Relaxed structures: Pb4SnSeTe4

In Pb4SnSeTe4, every Pb atom was replaced by Mg, Ge, Cd or Hg. Each began in the structure of Pb4SnSeTe4, and the atoms and the lattice relaxed within its symmetry.

Ge4SnSeTe4 (R3m), relaxed in PBEsol (VASP):
{"group": "R3m", "cell": {"a": 4.171, "c": 52.225}, "sites": [["Ge", "3a", 0, 0, 0.1979], ["Ge", "3a", 0, 0, 0.3984], ["Ge", "3a", 0, 0, 0.798], ["Ge", "3a", 0, 0, 0.9988], ["Se", "3a", 0, 0, 0.8987], ["Sn", "3a", 0, 0, 0.5942], ["Te", "3a", 0, 0, 0.1023], ["Te", "3a", 0, 0, 0.3032], ["Te", "3a", 0, 0, 0.5022], ["Te", "3a", 0, 0, 0.7027]]}

Hg4SnSeTe4 (R3m), held on the lattice of Pb4SnSeTe4, relaxed in PBEsol (VASP):
{"group": "R3m", "cell": {"a": 4.484, "c": 54.927}, "sites": [["Hg", "3a", 0, 0, 0.0042], ["Hg", "3a", 0, 0, 0.1795], ["Hg", "3a", 0, 0, 0.3967], ["Hg", "3a", 0, 0, 0.7878], ["Se", "3a", 0, 0, 0.9186], ["Sn", "3a", 0, 0, 0.6081], ["Te", "3a", 0, 0, 0.0969], ["Te", "3a", 0, 0, 0.3082], ["Te", "3a", 0, 0, 0.4955], ["Te", "3a", 0, 0, 0.7011]]}
